Relaxed structures: GaSc2N3

In GaSc2N3, every Sc atom was replaced by Y or In. Each began in the structure of GaSc2N3, and the atoms and the lattice relaxed within its symmetry.

GaIn2N3 (P3m1), held on the lattice of GaSc2N3, relaxed in PBE:
{"group": "P3m1", "cell": {"a": 3.456, "c": 15.728}, "sites": [["Ga", "1a", 0, 0, 0.5034], ["Ga", "1a", 0, 0, 0.8283], ["In", "1a", 0, 0, 0.1642], ["In", "1c", "2/3", "1/3", 0.3396], ["In", "1c", "2/3", "1/3", 0.6643], ["In", "1c", "2/3", "1/3", 0.9889], ["N", "1a", 0, 0, 0.2987], ["N", "1a", 0, 0, 0.6243], ["N", "1a", 0, 0, 0.9492], ["N", "1c", "2/3", "1/3", 0.1235], ["N", "1c", "2/3", "1/3", 0.4754], ["N", "1c", "2/3", "1/3", 0.8002]]}
